MgLaPt2P2 (P-3m1)

This crystal was built from MgLaNi2P2 (P-3m1) by replacing Ni by Pt.

How was it computed?
Structure relaxed by PBEsol in a DFT program. Relaxed separately: the hybrid HSE06, the machine-learned potential PET-OMat-S and r2SCAN.

Computing times, on virtual CPUs of a shared AMD EPYC server
Method | k-points | One run
PBEsol | 11×11×6 | 28 s on 1 CPU
r2SCAN | 11×11×6 | 30 s on 1 CPU
HSE06 | 9×9×5 | 31 s on 6 CPUs
HSEsol | 9×9×5 | 30 s on 6 CPUs
PET-OMat-S | n/a | under 1 s on 1 CPU
One run is the wall time to compute the 6-atom cell from scratch, at fixed geometry with those k-points, plus any analysis of its bands, orbitals and charges, which differs between methods.

The formation energy's elemental references include orthorhombic P. HSE06 tends to make a metal's bands too wide and its moments too large, so a GGA is often nearer to measurement. The density of states is a broadened average over interpolated bands, and can be 20% or more from the value at the Fermi level itself.

Where are the atoms?
The crystal is trigonal (P-3m1). Its primitive cell in fractional coordinates:
a, b, c = 4.075, 4.075, 7.663 Å; α, β, γ = 90°, 90°, 120°
Mg 0 0 0.5
P 0.3333 0.6667 0.7446
P 0.6667 0.3333 0.2554
Pt 0.3333 0.6667 0.2892
Pt 0.6667 0.3333 0.7108
La 0 0 0

What does the calculation predict?
Property | PBEsol | HSE06 | PET-OMat-S | r2SCAN
Formation energy (eV/atom) | −1.069 | −1.195 | −1.057 | −1.158
Volume per atom (Å³) | 18.36 | 18.64 | 19.01 | 18.85
Bulk modulus (GPa) | 114 | 115 | 105 | 114
Density of states at E_F (states/eV per atom) | 0.27 | 0.19 | n/a | 0.23
Shear modulus (GPa) | 35 | 33 | 24 | 32
Debye temperature from elasticity (K) | 248 | 239 | 206 | 238
Highest phonon at Γ (cm⁻¹) | 326 | 321 | 298 | 317

It has no band gap in PBEsol, and the states at the Fermi level are mainly P p and Pt d. It has none in HSE06 or HSEsol either.

What is known of its stability?
At 0 K, PBEsol finds no imaginary vibration at the zone centre, though the hybrid HSEsol in a DFT program finds it unstable, with imaginary vibration at the zone centre (down to 28i cm⁻¹).